Relaxed structures: VIn31

A second V atom was put on In sites at different distances from the first, in V-doped In. All runs used one cell of 32 atoms, in which the atoms and the lattice relaxed.

VIn31 (I4/mmm), spin-polarized, relaxed in r2SCAN (doubtful: the k-mesh, or the interpolation on it, may be too coarse):
{"group": "I4/mmm", "cell": {"a": 12.799, "c": 10.04}, "sites": [["In", "2b", 0, 0, 0.5], ["In", "4c", 0, 0.5, 0], ["In", "8h", 0.2455, 0.2455, 0.5], ["In", "8i", 0, 0.2448, 0], ["In", "8j", 0, 0.2454, 0.5], ["In", "16k", 0.1264, 0.3736, 0.25], ["In", "16m", 0.1222, 0.1222, 0.2365], ["V", "2a", 0, 0, 0]]}

VIn31 (I4/mmm), spin-polarized, relaxed in PBEsol (doubtful: the k-mesh, or the interpolation on it, may be too coarse):
{"group": "I4/mmm", "cell": {"a": 12.709, "c": 9.888}, "sites": [["In", "2b", 0, 0, 0.5], ["In", "4c", 0, 0.5, 0], ["In", "8h", 0.2458, 0.2458, 0.5], ["In", "8i", 0, 0.2431, 0], ["In", "8j", 0, 0.2457, 0.5], ["In", "16k", 0.1265, 0.3735, 0.25], ["In", "16m", 0.1219, 0.1219, 0.2375], ["V", "2a", 0, 0, 0]]}

VIn31 (I4/mmm), spin-polarized, relaxed in r2SCAN+rVV10 (doubtful: the k-mesh, or the interpolation on it, may be too coarse):
{"group": "I4/mmm", "cell": {"a": 12.708, "c": 9.955}, "sites": [["In", "2b", 0, 0, 0.5], ["In", "4c", 0, 0.5, 0], ["In", "8h", 0.2457, 0.2457, 0.5], ["In", "8i", 0, 0.2449, 0], ["In", "8j", 0, 0.2457, 0.5], ["In", "16k", 0.1264, 0.3736, 0.25], ["In", "16m", 0.1222, 0.1222, 0.2371], ["V", "2a", 0, 0, 0]]}

VIn15 (Immm), close pair, spin-polarized, relaxed in r2SCAN:
{"group": "Immm", "cell": {"a": 9.103, "b": 13.169, "c": 13.374}, "sites": [["In", "4i", 0, 0, 0.3738], ["In", "4j", 0, 0.5, 0.1282], ["In", "4j", 0, 0.5, 0.3838], ["In", "8l", 0, 0.2525, 0.1344], ["In", "8l", 0, 0.2625, 0.3802], ["In", "8n", 0.2118, 0.1167, 0], ["In", "8n", 0.2483, 0.1313, 0.5], ["In", "16o", 0.2405, 0.1216, 0.2455], ["V", "4i", 0, 0, 0.1332]]}

VIn15 (Immm), close pair, spin-polarized, relaxed in PBEsol:
{"group": "Immm", "cell": {"a": 9.004, "b": 13.049, "c": 13.239}, "sites": [["In", "4i", 0, 0, 0.373], ["In", "4j", 0, 0.5, 0.1308], ["In", "4j", 0, 0.5, 0.3841], ["In", "8l", 0, 0.2548, 0.134], ["In", "8l", 0, 0.2619, 0.3805], ["In", "8n", 0.2087, 0.1163, 0], ["In", "8n", 0.2484, 0.1298, 0.5], ["In", "16o", 0.2382, 0.1218, 0.2437], ["V", "4i", 0, 0, 0.1332]]}

VIn15 (Fmm2), middle pair, spin-polarized, relaxed in r2SCAN:
{"group": "Fmm2", "cell": {"a": 9.073, "b": 19.448, "c": 18.215}, "sites": [["In", "4a", 0, 0, 0.5187], ["In", "4a", 0, 0, 0.7314], ["In", "8b", 0.25, 0.25, 0.1249], ["In", "8b", 0.25, 0.25, 0.3749], ["In", "8c", 0, 0.1165, 0.3811], ["In", "8c", 0, 0.1166, 0.8689], ["In", "8c", 0, 0.1284, 0.625], ["In", "8c", 0, 0.1308, 0.125], ["In", "8c", 0, 0.2462, 0.7545], ["In", "8c", 0, 0.2462, 0.4953], ["In", "8d", 0.1996, 0, 0.1251], ["In", "8d", 0.2499, 0, 0.875], ["In", "16e", 0.2365, 0.117, 0.9999], ["In", "16e", 0.2366, 0.1171, 0.2501], ["V", "4a", 0, 0, 0.265], ["V", "4a", 0, 0, 0.9851]]}

VIn15 (Fmm2), middle pair, spin-polarized, relaxed in PBEsol:
{"group": "Fmm2", "cell": {"a": 9.009, "b": 19.114, "c": 18.084}, "sites": [["In", "4a", 0, 0, 0.2666], ["In", "4a", 0, 0, 0.4833], ["In", "8b", 0.25, 0.25, 0.125], ["In", "8b", 0.25, 0.25, 0.375], ["In", "8c", 0, 0.1169, 0.6198], ["In", "8c", 0, 0.1169, 0.1302], ["In", "8c", 0, 0.1267, 0.375], ["In", "8c", 0, 0.1331, 0.875], ["In", "8c", 0, 0.2442, 0.5048], ["In", "8c", 0, 0.2442, 0.2453], ["In", "8d", 0.1945, 0, 0.875], ["In", "8d", 0.25, 0, 0.125], ["In", "16e", 0.2347, 0.1168, 0.75], ["In", "16e", 0.2348, 0.1167, 0], ["V", "4a", 0, 0, 0.0167], ["V", "4a", 0, 0, 0.7333]]}

VIn15 (C2), far pair, spin-polarized, relaxed in r2SCAN:
{"group": "C2", "cell": {"a": 9.059, "b": 18.592, "c": 10.536, "beta": 115.11}, "sites": [["In", "2a", 0, 0.2562, 0], ["In", "2a", 0, 0.4894, 0], ["In", "2a", 0, 0.7329, 0], ["In", "2b", 0, 0.1187, 0.5], ["In", "2b", 0, 0.6421, 0.5], ["In", "2b", 0, 0.8856, 0.5], ["In", "4c", 0.1175, 0.3789, 0.2578], ["In", "4c", 0.1175, 0.9961, 0.7578], ["In", "4c", 0.1237, 0.6191, 0.2469], ["In", "4c", 0.1238, 0.2496, 0.7472], ["In", "4c", 0.1239, 0.7559, 0.747], ["In", "4c", 0.1239, 0.1254, 0.2474], ["In", "4c", 0.1395, 0.8775, 0.2579], ["In", "4c", 0.1396, 0.4975, 0.7579], ["In", "4c", 0.2263, 0.87, 0.9946], ["In", "4c", 0.2263, 0.505, 0.4946], ["In", "4c", 0.2328, 0.1138, 0.0004], ["In", "4c", 0.2332, 0.2611, 0.5004], ["V", "2a", 0, 0.987, 0], ["V", "2b", 0, 0.3881, 0.5]]}

VIn15 (C2), far pair, spin-polarized, relaxed in PBEsol:
{"group": "C2", "cell": {"a": 8.98, "b": 18.529, "c": 10.353, "beta": 115.42}, "sites": [["In", "2a", 0, 0.2584, 0], ["In", "2a", 0, 0.4936, 0], ["In", "2a", 0, 0.7384, 0], ["In", "2b", 0, 0.1166, 0.5], ["In", "2b", 0, 0.6366, 0.5], ["In", "2b", 0, 0.8814, 0.5], ["In", "4c", 0.1147, 0.9966, 0.7555], ["In", "4c", 0.1147, 0.3784, 0.2555], ["In", "4c", 0.1234, 0.6203, 0.2467], ["In", "4c", 0.1235, 0.7547, 0.7467], ["In", "4c", 0.1246, 0.1244, 0.2491], ["In", "4c", 0.1247, 0.2506, 0.7492], ["In", "4c", 0.142, 0.4977, 0.759], ["In", "4c", 0.1421, 0.8773, 0.259], ["In", "4c", 0.2248, 0.8746, 0.9917], ["In", "4c", 0.2249, 0.5004, 0.4917], ["In", "4c", 0.2325, 0.258, 0.4997], ["In", "4c", 0.2327, 0.117, 0.9997], ["V", "2a", 0, 0.9911, 0], ["V", "2b", 0, 0.3839, 0.5]]}

VIn15 (C2), far pair, spin-polarized, relaxed in r2SCAN+rVV10:
{"group": "C2", "cell": {"a": 9.005, "b": 18.443, "c": 10.437, "beta": 115.11}, "sites": [["In", "2a", 0, 0.2565, 0], ["In", "2a", 0, 0.4919, 0], ["In", "2a", 0, 0.7362, 0], ["In", "2b", 0, 0.1185, 0.5], ["In", "2b", 0, 0.6388, 0.5], ["In", "2b", 0, 0.883, 0.5], ["In", "4c", 0.1172, 0.9964, 0.7559], ["In", "4c", 0.1172, 0.3786, 0.256], ["In", "4c", 0.1232, 0.2504, 0.747], ["In", "4c", 0.1233, 0.1246, 0.247], ["In", "4c", 0.1244, 0.6202, 0.2475], ["In", "4c", 0.1244, 0.7548, 0.7475], ["In", "4c", 0.1387, 0.8771, 0.2571], ["In", "4c", 0.1388, 0.4978, 0.7571], ["In", "4c", 0.2279, 0.5028, 0.4938], ["In", "4c", 0.2279, 0.8722, 0.9938], ["In", "4c", 0.2348, 0.2592, 0.4999], ["In", "4c", 0.2348, 0.1158, 0.9999], ["V", "2a", 0, 0.9901, 0], ["V", "2b", 0, 0.385, 0.5]]}
